Relaxed structures: Ge2SbAsTe5

In Ge2SbAsTe5, every Ge atom was replaced by Si, Ti, Sn or Pb. Each began in the structure of Ge2SbAsTe5, and the atoms and the lattice relaxed within its symmetry.

Si2SbAsTe5 (P3m1), held on the lattice of Ge2SbAsTe5, relaxed in rev-vdW-DF2 (VASP):
{"group": "P3m1", "cell": {"a": 4.212, "c": 16.896}, "sites": [["As", "1a", 0, 0, 0.8106], ["Sb", "1a", 0, 0, 0.1851], ["Si", "1b", "1/3", "2/3", 0.4059], ["Si", "1c", "2/3", "1/3", 0.6046], ["Te", "1a", 0, 0, 0.5039], ["Te", "1b", "1/3", "2/3", 0.0796], ["Te", "1b", "1/3", "2/3", 0.6994], ["Te", "1c", "2/3", "1/3", 0.309], ["Te", "1c", "2/3", "1/3", 0.9018]]}
